Crystal record: Fe5PtNi6 (Immm)

The starting structure is a calculated one from the Alexandria database (agm006070169).

We optimised the atoms and lattice with plane-wave PBEsol in VASP, keeping the symmetry. We then ran TM (VASP) and r2SCAN (GPAW) on the result. For comparison we relaxed it with the machine-learned potential SevenNet-l3i5.

Computing times, on virtual CPUs of a shared Intel Xeon server
Method | k-points | One run
PBEsol (VASP) | 10×10×10 | not given
TM (VASP) | 10×10×10 | not given
r2SCAN (GPAW) | 10×10×10 | 89 min on 8 CPUs
SevenNet-l3i5 | n/a | 1.1 s on 1 CPU
PBEsol+DMFT (w2dynamics) | 10×10×10 | not given
One run is the wall time to compute the 12-atom cell from scratch, at fixed geometry with those k-points, plus any analysis of its bands, orbitals and charges, which differs between methods. DMFT's k-points and times are for primitive cells, which can have fewer atoms, and one run covers its bands and all the iterations of its loop.

TM is Tao and Mo's meta-GGA, which comes from an expansion of the density matrix. The density of states is a broadened average over interpolated bands, and can be 20% or more from the value at the Fermi level itself. The spins were started parallel, and another order may lie lower.

Property | Method and value
Formation energy (eV/atom) | PBEsol gives −0.077, SevenNet-l3i5 gives −0.111
Spin moment per atom (μB) | PBEsol gives 1.45, TM gives 1.51, r2SCAN gives 1.59
Volume per atom (Å³) | PBEsol gives 11.19, SevenNet-l3i5 gives 11.57
Bulk modulus (GPa) | SevenNet-l3i5 gives 190
Density of states within 0.4 eV of E_F (states/eV per atom) | PBEsol gives 0.84, TM gives 0.69, r2SCAN gives 0.56

It has no band gap in PBEsol, and the states at the Fermi level are mainly Fe d and Ni d. Dynamical mean-field theory (PBEsol+DMFT in w2dynamics; U = 6.6 eV and J = 0.82 eV on Fe d; U = 8.5 eV and J = 0.93 eV on Ni d) describes the paramagnet at 600 K. Such results depend on U and J. The paramagnet is a bad metal, in which d electrons of Fe scatter too strongly to form quasiparticles, so it has no mass enhancement. It has unscreened d moments of up to 2.3 μB.

At 0 K, SevenNet-l3i5 finds no imaginary vibration in a supercell of 24 atoms.

data_Fe5PtNi6
_symmetry_space_group_name_H-M 'Immm'
_symmetry_Int_Tables_number 71
_cell_length_a 3.528
_cell_length_b 7.157
_cell_length_c 10.632
_cell_angle_alpha 90
_cell_angle_beta 90
_cell_angle_gamma 90
loop_
_atom_site_label
_atom_site_fract_x
_atom_site_fract_y
_atom_site_fract_z
Fe1 0 0 0
Fe2 0 0 0.3269
Fe3 0.5 0 0.1647
Ni1 0.5 0.2415 0
Ni2 0 0.2471 0.168
Pt1 0 0.5 0